Relaxed structures: CsPbF3

A uniaxial stress strained CsPbF3 along [001]. Positive strain is tensile. The atoms and the rest of the lattice relaxed, so that the only stress is the imposed one.

CsPbF3 (Pm-3m), -1.5% uniaxial strain along [001], relaxed in PBEsol (GPAW):
{"group": "P4/mmm", "cell": {"a": 4.818, "c": 4.732}, "sites": [["Cs", "1d", 0.5, 0.5, 0.5], ["F", "1b", 0, 0, 0.5], ["F", "2f", 0, 0.5, 0], ["Pb", "1a", 0, 0, 0]]}

CsPbF3 (Pm-3m), -0.75% uniaxial strain along [001], relaxed in PBEsol (GPAW):
{"group": "P4/mmm", "cell": {"a": 4.811, "c": 4.768}, "sites": [["Cs", "1d", 0.5, 0.5, 0.5], ["F", "1b", 0, 0, 0.5], ["F", "2f", 0, 0.5, 0], ["Pb", "1a", 0, 0, 0]]}

CsPbF3 (Pm-3m), +0.75% uniaxial strain along [001], relaxed in PBEsol (GPAW):
{"group": "P4/mmm", "cell": {"a": 4.798, "c": 4.84}, "sites": [["Cs", "1d", 0.5, 0.5, 0.5], ["F", "1b", 0, 0, 0.5], ["F", "2f", 0, 0.5, 0], ["Pb", "1a", 0, 0, 0]]}

CsPbF3 (Pm-3m), +1.5% uniaxial strain along [001], relaxed in PBEsol (GPAW):
{"group": "P4/mmm", "cell": {"a": 4.792, "c": 4.876}, "sites": [["Cs", "1d", 0.5, 0.5, 0.5], ["F", "1b", 0, 0, 0.5], ["F", "2f", 0, 0.5, 0], ["Pb", "1a", 0, 0, 0]]}

CsPbF3 (Pm-3m), +1.5% uniaxial strain along [001], other dimensions held, relaxed in PBEsol (GPAW):
{"group": "P4/mmm", "cell": {"a": 4.804, "c": 4.876}, "sites": [["Cs", "1d", 0.5, 0.5, 0.5], ["F", "1b", 0, 0, 0.5], ["F", "2f", 0, 0.5, 0], ["Pb", "1a", 0, 0, 0]]}
